RuRh2Al3 (P-3m1)

This crystal was built from RuAl (Pm-3m) by replacing 66.7% of the Ru by Rh in an ordered pattern.

We optimised the atoms and lattice with plane-wave PBE in VASP, keeping the symmetry. For comparison we relaxed it with the machine-learned potential MACE-MPA-0.

Computing times, on virtual CPUs of a shared server
Method | k-points | One run
PBE (VASP) | 10×10×7 | not given
SCAN (GPAW) | 10×10×7 | 6.3 min on 2 CPUs
MACE-MPA-0 | n/a | under 1 s on 1 CPU
One run is the wall time to compute the 6-atom cell from scratch, at fixed geometry with those k-points, plus any analysis of its bands, orbitals and charges, which differs between methods.

The plasma energy is the unscreened one, from the bands' slopes on the Fermi surface, which was sampled on a fine grid of its own, and not on the k-mesh. It is not the plasmon's energy, which is shifted by transitions between bands. Among metals that have been measured, Drude fits to optical data mostly come within 10% of such values for simple and noble metals. They are up to about 40% lower for transition metals and their compounds, and lower still for strongly correlated ones. The mean over directions is a root mean square. The product ρλ of resistivity and mean free path follows from the Fermi surface alone, which was sampled on a fine grid of its own, and not on the k-mesh. It assumes one mean free path λ for all electrons, and gives neither ρ nor λ by itself. The smaller it is, the less resistivity a thin film's or wire's surfaces add. As a guide to real films it is rough: among metals that have been measured, fits to resistivity against thickness match it for some, and are larger for most, at times tenfold. The mean over directions is a harmonic one.

data_RuRh2Al3
_symmetry_space_group_name_H-M 'P-3m1'
_symmetry_Int_Tables_number 164
_cell_length_a 4.239
_cell_length_b 4.239
_cell_length_c 5.189
_cell_angle_alpha 90
_cell_angle_beta 90
_cell_angle_gamma 120
loop_
_atom_site_label
_atom_site_fract_x
_atom_site_fract_y
_atom_site_fract_z
Al1 0.3333 0.6667 0.1634
Al2 0 0 0.5
Rh1 0.6667 0.3333 0.336
Ru1 0 0 0

Method | Formation energy (eV/atom) | Volume per atom (Å³) | Drude plasma energy (mean over directions), in eV | Resistivity times mean free path, ρλ (mean over directions), in 10⁻¹⁶ Ω m²
PBE | −0.986 | 13.46 | 5.20 | 15.5
MACE-MPA-0 | −0.989 | 13.50 | n/a | n/a

It has no band gap in PBE, and the states at the Fermi level are mainly Rh d and Ru d.

At 0 K, PBE finds no imaginary vibration at the zone centre. Its PBE energy of mixing from RuAl and RhAl in the Pm-3m structure is −51 meV/atom.